Monoclinic InAlSeS from first principles

InAlSeS was built from InAlS2 (C2/m) by replacing 50% of the S by Se in an ordered pattern.

Method
We optimised the atoms and lattice with plane-wave r2SCAN in VASP, keeping the symmetry. We then ran MGGAC (VASP) on the result. For comparison we relaxed it with PBEsol (VASP) and the machine-learned potential SevenNet-0.

Computing times, on virtual CPUs of a shared Intel Xeon server
Method | k-points | One run
r2SCAN (VASP) | 7×7×6 | not given
r2SCAN (GPAW) | 7×7×6 | 4.5 min on 8 CPUs
PBEsol (VASP) | 7×7×6 | not given
MS2 (GPAW) | 7×7×6 | 4.3 min on 8 CPUs
MGGAC (VASP) | 7×7×6 | not given
HSE06 (VASP) | 6×6×6 | not given
SevenNet-0 | n/a | under 1 s on 1 CPU
One run is the wall time to compute the 8-atom cell from scratch, at fixed geometry with those k-points, plus any analysis of its bands, orbitals and charges, which differs between methods. HSE06 (VASP) takes its exact exchange from every second k-point along each axis.

A machine-learned potential finds that this structure, once disturbed, distorts and gains at least 27 meV per atom. The formation energy's elemental references include the S8 molecule. MGGAC is a meta-GGA whose exchange comes from a model hole and depends on the kinetic energy density alone. The density of states is a broadened average over interpolated bands, and can be 20% or more from the value at the Fermi level itself.

Structure
Monoclinic, Cm (No. 8), with a = 10.983 Å, b = 5.875 Å, c = 6.831 Å, β = 92.6°
Al 4b (0.4949, 0.247, 0.002)
S 2a (0.9819, 0, 0.248), 2a (0.3407, 0, 0.955)
Se 2a (0.0104, 0, 0.730), 2a (0.6644, 0, 0.046)
In 2a (0.7711, 0, 0.449), 2a (0.2417, 0, 0.567)

Stability
At 0 K, SevenNet-0 finds almost no stiffness against one strain.

Properties
Method | Band gap (eV) | Formation energy (eV/atom) | Volume per atom (Å³) | Density of states within 0.4 eV of E_F (states/eV per atom)
r2SCAN | 0.00 | −0.875 | 27.52 | 0.08
PBEsol | 0.00 | −0.689 | 26.53 | 0.09
SevenNet-0 | n/a | −0.745 | 29.57 | n/a
MGGAC | 0.21 | n/a | n/a | n/a

It has no band gap in r2SCAN, and the states at the Fermi level are mainly In p and In s. It has none in HSE06 either.